Relaxed structures: AgInTe2

In AgInTe2, every Ag atom was replaced by Na or Au. Each began in the structure of AgInTe2, and the atoms and the lattice relaxed within its symmetry.

AgInTe2 (I-42d), relaxed in r2SCANh (our DFT code):
{"group": "I-42d", "cell": {"a": 6.514, "c": 12.791}, "sites": [["Ag", "4a", 0, 0, 0], ["In", "4b", 0, 0, 0.5], ["Te", "8d", 0.2488, 0.75, 0.125]]}

AgInTe2 (I-42d), relaxed in optB88-vdW (SIESTA):
{"group": "I-42d", "cell": {"a": 6.553, "c": 13.022}, "sites": [["Ag", "4a", 0, 0, 0], ["In", "4b", 0, 0, 0.5], ["Te", "8d", 0.242, 0.75, 0.125]]}

NaInTe2 (I-42d), relaxed in PBEsol (our DFT code):
{"group": "I-42d", "cell": {"a": 7.223, "c": 11.506}, "sites": [["In", "4b", 0, 0, 0.5], ["Na", "4a", 0, 0, 0], ["Te", "8d", 0.216, 0.75, 0.625]]}

NaInTe2 (I-42d), relaxed in r2SCANh (our DFT code):
{"group": "I-42d", "cell": {"a": 7.203, "c": 11.752}, "sites": [["In", "4b", 0, 0, 0.5], ["Na", "4a", 0, 0, 0], ["Te", "8d", 0.2152, 0.75, 0.625]]}

NaInTe2 (I-42d), relaxed in HSE06 (our DFT code):
{"group": "I-42d", "cell": {"a": 7.171, "c": 11.995}, "sites": [["In", "4b", 0, 0, 0.5], ["Na", "4a", 0, 0, 0], ["Te", "8d", 0.2146, 0.75, 0.625]]}

NaInTe2 (I-42d), relaxed in optB88-vdW (SIESTA):
{"group": "I-42d", "cell": {"a": 7.296, "c": 11.576}, "sites": [["In", "4b", 0, 0, 0.5], ["Na", "4a", 0, 0, 0], ["Te", "8d", 0.2227, 0.75, 0.625]]}

AuInTe2 (I-42d), relaxed in PBEsol+D3(BJ) (VASP):
{"group": "I-42d", "cell": {"a": 6.311, "c": 12.648}, "sites": [["Au", "4a", 0, 0, 0], ["In", "4b", 0, 0, 0.5], ["Te", "8d", 0.2347, 0.75, 0.125]]}

AuInTe2 (I-42d), relaxed in r2SCANh (our DFT code):
{"group": "I-42d", "cell": {"a": 6.425, "c": 12.821}, "sites": [["Au", "4a", 0, 0, 0], ["In", "4b", 0, 0, 0.5], ["Te", "8d", 0.2389, 0.75, 0.125]]}

AuInTe2 (I-42d), relaxed in HSE06 (our DFT code):
{"group": "I-42d", "cell": {"a": 6.424, "c": 12.878}, "sites": [["Au", "4a", 0, 0, 0], ["In", "4b", 0, 0, 0.5], ["Te", "8d", 0.2404, 0.75, 0.125]]}

AuInTe2 (I-42d), held on the lattice of AgInTe2, relaxed in r2SCAN (our DFT code):
{"group": "I-42d", "cell": {"a": 6.519, "c": 12.837}, "sites": [["Au", "4a", 0, 0, 0], ["In", "4b", 0, 0, 0.5], ["Te", "8d", 0.2378, 0.75, 0.125]]}

AuInTe2 (I-42d), held on the lattice of AgInTe2, relaxed in PBEsol (our DFT code):
{"group": "I-42d", "cell": {"a": 6.43, "c": 12.769}, "sites": [["Au", "4a", 0, 0, 0], ["In", "4b", 0, 0, 0.5], ["Te", "8d", 0.2343, 0.75, 0.125]]}

AuInTe2 (I-42d), held on the lattice of AgInTe2, relaxed in PBEsol+D3(BJ) (VASP):
{"group": "I-42d", "cell": {"a": 6.352, "c": 12.607}, "sites": [["Au", "4a", 0, 0, 0], ["In", "4b", 0, 0, 0.5], ["Te", "8d", 0.2347, 0.75, 0.125]]}

AuInTe2 (I-42d), held on the lattice of AgInTe2, relaxed in r2SCANh (our DFT code):
{"group": "I-42d", "cell": {"a": 6.514, "c": 12.792}, "sites": [["Au", "4a", 0, 0, 0], ["In", "4b", 0, 0, 0.5], ["Te", "8d", 0.2394, 0.75, 0.125]]}

AuInTe2 (I-42d), held on the lattice of AgInTe2, relaxed in HSE06 (our DFT code):
{"group": "I-42d", "cell": {"a": 6.533, "c": 12.827}, "sites": [["Au", "4a", 0, 0, 0], ["In", "4b", 0, 0, 0.5], ["Te", "8d", 0.2402, 0.75, 0.125]]}

AuInTe2 (I-42d), held on the lattice of AgInTe2, relaxed in optB88-vdW (SIESTA):
{"group": "I-42d", "cell": {"a": 6.554, "c": 13.018}, "sites": [["Au", "4a", 0, 0, 0], ["In", "4b", 0, 0, 0.5], ["Te", "8d", 0.2373, 0.75, 0.125]]}
